Relaxed structures: InGaPAs

In InGaPAs, every P atom was replaced by N or Sb. Each began in the structure of InGaPAs, and the atoms and the lattice relaxed within its symmetry.

InGaPAs (Pm), relaxed in r2SCAN:
{"group": "Pm", "cell": {"a": 7.104, "b": 4.076, "c": 7.108, "beta": 109.97}, "sites": [["As", "1a", 0.3855, 0, 0.1156], ["As", "1b", 0.8649, 0.5, 0.1359], ["Ga", "1b", 0.0028, 0.5, 0.5072], ["Ga", "1b", 0.4972, 0.5, 0.9926], ["In", "1a", 0.5021, 0, 0.5067], ["In", "1a", 0.9977, 0, 0.9931], ["P", "1a", 0.8853, 0, 0.614], ["P", "1b", 0.3646, 0.5, 0.635]]}

InGaNAs (Pm), relaxed in r2SCAN:
{"group": "Pm", "cell": {"a": 6.543, "b": 3.698, "c": 6.683, "beta": 110.02}, "sites": [["As", "1a", 0.3896, 0, 0.1249], ["As", "1b", 0.8628, 0.5, 0.1421], ["Ga", "1b", 0.018, 0.5, 0.5397], ["Ga", "1b", 0.4801, 0.5, 0.9517], ["In", "1a", 0.5103, 0, 0.5394], ["In", "1a", 0.9862, 0, 0.9519], ["N", "1a", 0.8923, 0, 0.6103], ["N", "1b", 0.3608, 0.5, 0.64]]}
